Tetragonal CsLiBrCl from first principles

This crystal was built from CsLiBr2 (P4/nmm) by replacing 50% of the Br by Cl in an ordered pattern.

Method
PBE: plane-wave DFT (GPAW), gave the structure
G0W0@PBEsol: many-body GW (VASP), at the PBE geometry
PET-OMat-S: machine-learned potential, relaxed for itself

Computing times, on virtual CPUs of a shared server
Method | k-points | One run
PBE (GPAW) | 5×5×3 | 53 s on 2 CPUs
HSE06+D3(BJ) (VASP) | 3×3×2 | not given
G0W0@PBEsol (VASP) | 2×2×1 | not given
PET-OMat-S | n/a | under 1 s on 1 CPU
One run is the wall time to compute the 8-atom cell from scratch, at fixed geometry with those k-points, plus any analysis of its bands, orbitals and charges, which differs between methods.

The G0W0@PBEsol gap is rough, as its k-mesh is coarse. The formation energy's elemental references include the Br2 molecule.

Properties
Band gap (eV): PBE gives 4.14, G0W0@PBEsol gives 6.38
Formation energy (eV/atom): PBE gives −1.843, PET-OMat-S gives −1.911
Volume per atom (Å³): PBE gives 32.29, PET-OMat-S gives 32.39
Bulk modulus (GPa): PBE gives 16, PET-OMat-S gives 15
Harmonic-mean electron mass (m_e): PBE gives 0.401
Shear modulus (GPa): PBE gives 6, PET-OMat-S gives 6

In PBE the gap is indirect; the valence edge is mainly Br p; the conduction edge is mainly Cs s, Cl s and Br s.

Stability
At 0 K, PBE finds no imaginary vibration at the zone centre. Its PBE energy of mixing from CsLiBr2 and CsLiCl2 in the P4/nmm structure is +10 meV/atom.

Structure
The crystal is tetragonal (P4/nmm). Its primitive cell in extended XYZ format, in Å:
8
Lattice="5.15 0 0 0 5.15 0 0 0 9.7384" pbc="T T T"
Li 2.575 0 0.897
Li 0 2.575 8.841
Cl 0 2.575 6.503
Cl 2.575 0 3.235
Br 0 0 0
Br 2.575 2.575 0
Cs 0 2.575 3.004
Cs 2.575 0 6.734